Relaxed structures: HfMoSn2S8

In HfMoSn2S8, every Hf atom was replaced by Zr or Nb. Each began in the structure of HfMoSn2S8, and the atoms and the lattice relaxed within its symmetry.

ZrMoSn2S8 (C2/m), relaxed in PBEsol (GPAW):
{"group": "C2/m", "cell": {"a": 12.477, "b": 7.347, "c": 6.965, "beta": 122.91}, "sites": [["Mo", "2c", 0, 0, 0.5], ["S", "4i", 0.2291, 0, 0.7362], ["S", "4i", 0.2446, 0, 0.2298], ["S", "8j", 0.0015, 0.2407, 0.2646], ["Sn", "4f", 0.25, 0.25, 0.5], ["Zr", "2a", 0, 0, 0]]}

NbMoSn2S8 (C2/m), unstable to distortion according to a learned potential, relaxed in PBEsol (GPAW):
{"group": "C2/m", "cell": {"a": 12.485, "b": 7.443, "c": 6.737, "beta": 122.49}, "sites": [["Mo", "2c", 0, 0, 0.5], ["Nb", "2a", 0, 0, 0], ["S", "4i", 0.2259, 0, 0.7406], ["S", "4i", 0.2309, 0, 0.2077], ["S", "8j", 0.0032, 0.2385, 0.2585], ["Sn", "4f", 0.25, 0.25, 0.5]]}
